Relaxed structures: Ba2SnGeO6

In Ba2SnGeO6, every Sn atom was replaced by Hf or Pb. Each began in the structure of Ba2SnGeO6, and the atoms and the lattice relaxed within its symmetry.

Ba2SnGeO6 (P4/mmm), unstable to distortion according to a learned potential, relaxed in optB86b-vdW (VASP):
{"group": "P4/mmm", "cell": {"a": 4.065, "c": 8.054}, "sites": [["Ba", "2h", 0.5, 0.5, 0.2608], ["Ge", "1b", 0, 0, 0.5], ["O", "2e", 0, 0.5, 0.5], ["O", "2f", 0, 0.5, 0], ["O", "2g", 0, 0, 0.2639], ["Sn", "1a", 0, 0, 0]]}

Ba2SnGeO6 (P4/mmm), unstable to distortion according to a learned potential, relaxed in LDA (SIESTA):
{"group": "P4/mmm", "cell": {"a": 4.028, "c": 7.963}, "sites": [["Ba", "2h", 0.5, 0.5, 0.2609], ["Ge", "1b", 0, 0, 0.5], ["O", "2e", 0, 0.5, 0.5], ["O", "2f", 0, 0.5, 0], ["O", "2g", 0, 0, 0.2647], ["Sn", "1a", 0, 0, 0]]}

Ba2HfGeO6 (P4/mmm), unstable to distortion according to a learned potential, relaxed in optB86b-vdW (VASP):
{"group": "P4/mmm", "cell": {"a": 4.102, "c": 7.974}, "sites": [["Ba", "2h", 0.5, 0.5, 0.2613], ["Ge", "1b", 0, 0, 0.5], ["Hf", "1a", 0, 0, 0], ["O", "2e", 0, 0.5, 0.5], ["O", "2f", 0, 0.5, 0], ["O", "2g", 0, 0, 0.2636]]}

Ba2HfGeO6 (P4/mmm), unstable to distortion according to a learned potential, relaxed in r2SCAN (VASP):
{"group": "P4/mmm", "cell": {"a": 4.09, "c": 7.944}, "sites": [["Ba", "2h", 0.5, 0.5, 0.2623], ["Ge", "1b", 0, 0, 0.5], ["Hf", "1a", 0, 0, 0], ["O", "2e", 0, 0.5, 0.5], ["O", "2f", 0, 0.5, 0], ["O", "2g", 0, 0, 0.2654]]}

Ba2PbGeO6 (P4/mmm), unstable to distortion according to a learned potential, relaxed in PBEsol (GPAW):
{"group": "P4/mmm", "cell": {"a": 4.131, "c": 8.175}, "sites": [["Ba", "2h", 0.5, 0.5, 0.2673], ["Ge", "1b", 0, 0, 0.5], ["O", "2e", 0, 0.5, 0.5], ["O", "2f", 0, 0.5, 0], ["O", "2g", 0, 0, 0.2737], ["Pb", "1a", 0, 0, 0]]}

Ba2PbGeO6 (P4/mmm), unstable to distortion according to a learned potential, relaxed in optB86b-vdW (VASP):
{"group": "P4/mmm", "cell": {"a": 4.184, "c": 8.21}, "sites": [["Ba", "2h", 0.5, 0.5, 0.267], ["Ge", "1b", 0, 0, 0.5], ["O", "2e", 0, 0.5, 0.5], ["O", "2f", 0, 0.5, 0], ["O", "2g", 0, 0, 0.2738], ["Pb", "1a", 0, 0, 0]]}

Ba2PbGeO6 (P4/mmm), unstable to distortion according to a learned potential, relaxed in r2SCAN (VASP):
{"group": "P4/mmm", "cell": {"a": 4.163, "c": 8.166}, "sites": [["Ba", "2h", 0.5, 0.5, 0.2676], ["Ge", "1b", 0, 0, 0.5], ["O", "2e", 0, 0.5, 0.5], ["O", "2f", 0, 0.5, 0], ["O", "2g", 0, 0, 0.2751], ["Pb", "1a", 0, 0, 0]]}

Ba2PbGeO6 (P4/mmm), unstable to distortion according to a learned potential, relaxed in LDA (SIESTA):
{"group": "P4/mmm", "cell": {"a": 4.132, "c": 8.131}, "sites": [["Ba", "2h", 0.5, 0.5, 0.2666], ["Ge", "1b", 0, 0, 0.5], ["O", "2e", 0, 0.5, 0.5], ["O", "2f", 0, 0.5, 0], ["O", "2g", 0, 0, 0.2746], ["Pb", "1a", 0, 0, 0]]}
